Relaxed structures: TaWS3Te

In TaWS3Te, every W atom was replaced by Mo or Re. Each began in the structure of TaWS3Te, and the atoms and the lattice relaxed within its symmetry.

TaWS3Te (P3m1), relaxed in LDA (SIESTA):
{"group": "P3m1", "cell": {"a": 3.292, "c": 12.152}, "sites": [["S", "1b", "1/3", "2/3", 0.6103], ["S", "1c", "2/3", "1/3", 0.1293], ["S", "1c", "2/3", "1/3", 0.3832], ["Ta", "1b", "1/3", "2/3", 0.2564], ["Te", "1b", "1/3", "2/3", 0.8908], ["W", "1c", "2/3", "1/3", 0.7301]]}

TaMoS3Te (P3m1), relaxed in r2SCAN+rVV10 (VASP):
{"group": "P3m1", "cell": {"a": 3.342, "c": 12.696}, "sites": [["Mo", "1c", "2/3", "1/3", 0.7311], ["S", "1b", "1/3", "2/3", 0.6169], ["S", "1c", "2/3", "1/3", 0.1348], ["S", "1c", "2/3", "1/3", 0.3786], ["Ta", "1b", "1/3", "2/3", 0.257], ["Te", "1b", "1/3", "2/3", 0.8816]]}

TaMoS3Te (P3m1), relaxed in rev-vdW-DF2 (VASP):
{"group": "P3m1", "cell": {"a": 3.336, "c": 12.575}, "sites": [["Mo", "1c", "2/3", "1/3", 0.7312], ["S", "1b", "1/3", "2/3", 0.6152], ["S", "1c", "2/3", "1/3", 0.132], ["S", "1c", "2/3", "1/3", 0.3803], ["Ta", "1b", "1/3", "2/3", 0.2564], ["Te", "1b", "1/3", "2/3", 0.8849]]}

TaMoS3Te (P3m1), relaxed in LDA (SIESTA):
{"group": "P3m1", "cell": {"a": 3.293, "c": 12.157}, "sites": [["Mo", "1c", "2/3", "1/3", 0.73], ["S", "1b", "1/3", "2/3", 0.6109], ["S", "1c", "2/3", "1/3", 0.1295], ["S", "1c", "2/3", "1/3", 0.3832], ["Ta", "1b", "1/3", "2/3", 0.2564], ["Te", "1b", "1/3", "2/3", 0.89]]}

TaReS3Te (P3m1), unstable to distortion according to a learned potential, relaxed in r2SCAN+rVV10 (VASP):
{"group": "P3m1", "cell": {"a": 3.326, "c": 12.448}, "sites": [["Re", "1c", "2/3", "1/3", 0.7319], ["S", "1b", "1/3", "2/3", 0.6193], ["S", "1c", "2/3", "1/3", 0.1289], ["S", "1c", "2/3", "1/3", 0.3784], ["Ta", "1b", "1/3", "2/3", 0.2539], ["Te", "1b", "1/3", "2/3", 0.8877]]}

TaReS3Te (P3m1), unstable to distortion according to a learned potential, relaxed in rev-vdW-DF2 (VASP):
{"group": "P3m1", "cell": {"a": 3.307, "c": 12.398}, "sites": [["Re", "1c", "2/3", "1/3", 0.7316], ["S", "1b", "1/3", "2/3", 0.6163], ["S", "1c", "2/3", "1/3", 0.1264], ["S", "1c", "2/3", "1/3", 0.3799], ["Ta", "1b", "1/3", "2/3", 0.2533], ["Te", "1b", "1/3", "2/3", 0.8924]]}

TaReS3Te (P3m1), unstable to distortion according to a learned potential, relaxed in LDA (SIESTA):
{"group": "P3m1", "cell": {"a": 3.252, "c": 12.034}, "sites": [["Re", "1c", "2/3", "1/3", 0.7291], ["S", "1b", "1/3", "2/3", 0.6104], ["S", "1c", "2/3", "1/3", 0.125], ["S", "1c", "2/3", "1/3", 0.3838], ["Ta", "1b", "1/3", "2/3", 0.2544], ["Te", "1b", "1/3", "2/3", 0.8971]]}
